Crystal record: Hf2TiS4Se2 (Cm)

This crystal was built from Hf3S4Se2 (P31m; itself made from HfS2 by substitution) by replacing 33.3% of the Hf by Zr in an ordered pattern, then replacing Zr by Ti.

How was it computed?
Our DFT code relaxed the cell in r2SCAN+D3(BJ), with our DFT code's soft PAW datasets, plane waves to 500 eV, Gaussian smearing of 0.02 eV. A copy was also relaxed with the hybrid HSE06+D3(BJ) (our DFT code) and rVV10 (our DFT code).

Computing times, on virtual CPUs of a shared AMD EPYC server
Method | k-points | One run
r2SCAN+D3(BJ) (our DFT code) | 5×5×5 | 1.9 min on 1 CPU
rVV10 (our DFT code) | 5×5×5 | 73 s on 1 CPU
r2SCAN+rVV10 (our DFT code) | 5×5×5 | 75 s on 1 CPU
DD-r2SCANH+SOC (our DFT code) | 3×3×3 | 3.5 min on 4 CPUs
HSE06+D3(BJ) (our DFT code) | 3×3×3 | 98 s on 1 CPU
One run is the wall time to compute the 9-atom cell from scratch, at fixed geometry with those k-points, plus any analysis of its bands, orbitals and charges, which differs between methods. One run of DD-r2SCANH+SOC (our DFT code) leaves out the run for its permittivity. Semilocal runs correct the energies, forces and stresses of HSE06+D3(BJ) (our DFT code) for a coarse k-mesh, and a single run's time leaves them out.

The formation energy's elemental references include the S8 molecule. HSE06+D3(BJ) (our DFT code): In tests on layered crystals, this functional made a layer's own lattice about 1% too small, and put the layers about 3% too close. The HSE06+D3(BJ) k-mesh is coarse, which can put its gap about 0.05 eV off.

What does the calculation predict?
Band gap (eV): r2SCAN+D3(BJ) gives 0.64, HSE06+D3(BJ) gives 0.91, rVV10 gives 0.39
Formation energy (eV/atom): r2SCAN+D3(BJ) gives −1.669, HSE06+D3(BJ) gives −1.656, rVV10 gives −1.467
Volume per atom (Å³): r2SCAN+D3(BJ) gives 22.29, HSE06+D3(BJ) gives 21.02, rVV10 gives 22.78
Bulk modulus (GPa): HSE06+D3(BJ) gives 46, rVV10 gives 39

In r2SCAN+D3(BJ) the gap is indirect; the valence edge is mainly S p and Se p; the conduction edge is mainly Ti d and Hf d. LDA in the program VASP disagrees on the band gap, giving 0.03 eV.

What is known of its stability?
At 0 K, r2SCAN+D3(BJ) finds no imaginary vibration at the zone centre.

Where are the atoms?
The crystal is monoclinic (Cm). Its primitive cell in extended XYZ format, in Å:
9
Lattice="6.2399 0.0054 -0.0106 -3.1153 5.3958 0.0212 -0.0097 0.0167 5.9555" pbc="T T T"
S -1.094 1.894 4.53
S -3.087 5.346 1.393
S 2.135 3.608 4.523
S -1.067 5.356 4.533
Se -0.054 3.599 1.557
Se 3.15 1.851 1.547
Ti -2.095 3.629 5.948
Hf 1.058 5.413 5.904
Hf 1.023 1.795 5.893